Relaxed structures: HfSnS2Se2

Biaxial strain was applied to a sheet of HfSnS2Se2 in its plane. Positive strain is tensile. Only the atoms relaxed in the strained cells.

A sheet of HfSnS2Se2, +1.5% biaxial strain in its plane, relaxed in PBEsol (VASP):
6
Lattice="3.6943 0 0 0 6.57 0 0 0 16.2513" pbc="T T F"
Se 0 4.338 6.514
S 1.847 1.152 6.719
Sn 0 0 8.126
Hf 1.847 3.285 8.126
S 1.847 5.418 9.532
Se 0 2.232 9.737

A sheet of HfSnS2Se2, +3% biaxial strain in its plane, relaxed in PBEsol (VASP):
6
Lattice="3.7489 0 0 0 6.6671 0 0 0 16.2513" pbc="T T F"
Se 0 4.401 6.538
S 1.874 1.171 6.744
Sn 0 0 8.126
Hf 1.874 3.334 8.126
S 1.874 5.496 9.508
Se 0 2.266 9.713

A sheet of HfSnS2Se2, +6% biaxial strain in its plane, relaxed in PBEsol (VASP):
6
Lattice="3.8581 0 0 0 6.8613 0 0 0 16.2513" pbc="T T F"
Se 0 4.523 6.595
S 1.929 1.199 6.797
Sn 0 0 8.126
Hf 1.929 3.431 8.126
S 1.929 5.663 9.454
Se 0 2.338 9.656
